Crystal record: CdSnSTe (P2/m)

This crystal was built from PbSnSTe (P2/m; itself made from PbSnTe2 by substitution) by replacing Pb by Cd.

Method
The geometry is from r2SCAN (VASP, 500 eV cutoff) under symmetry constraints. Values from PBEsol (VASP) and the machine-learned potential PET-OMAD-S follow a separate relaxation.

Computing times, on virtual CPUs of a shared Intel Xeon server
Method | k-points | One run
r2SCAN (VASP) | 6×9×6 | 4.3 min on 4 CPUs
PBEsol (VASP) | 6×9×6 | 4 min on 2 CPUs
HSE06 (VASP) | 3×5×3 | 12 min on 16 CPUs
PET-OMAD-S | n/a | under 1 s on 1 CPU
One run is the wall time to compute the 8-atom cell from scratch, at fixed geometry with those k-points, plus any analysis of its bands, orbitals and charges, which differs between methods.

A machine-learned potential finds that this structure, once disturbed, distorts and gains at least 33 meV per atom. The formation energy's elemental references include the S8 molecule. The density of states is a broadened average over interpolated bands, and can be 20% or more from the value at the Fermi level itself.

Structure
The crystal is monoclinic (P2/m). Its primitive cell in POSCAR format:
CdSnSTe
1.0
7.269 0 0.0093
0 4.207 0
-2.424 0 6.8084
S Sn Te Cd
2 2 2 2
Direct
0.5 0.5 0.5
0 0 0.5
0.2421 0.5 0.7234
0.7579 0.5 0.2766
0.5 0 0
0 0.5 0
0.7429 0 0.7285
0.2571 0 0.2715

Properties
Formation energy (eV/atom): r2SCAN gives −0.388, PBEsol gives −0.341, PET-OMAD-S gives −0.353
Volume per atom (Å³): r2SCAN gives 26.04, PBEsol gives 25.12, PET-OMAD-S gives 24.99
Bulk modulus (GPa): PET-OMAD-S gives 54
Density of states at E_F (states/eV per atom): r2SCAN gives 0.17, PBEsol gives 0.20

It has no band gap in r2SCAN.

Stability
At 0 K, PET-OMAD-S finds no imaginary vibration in a supercell of 16 atoms.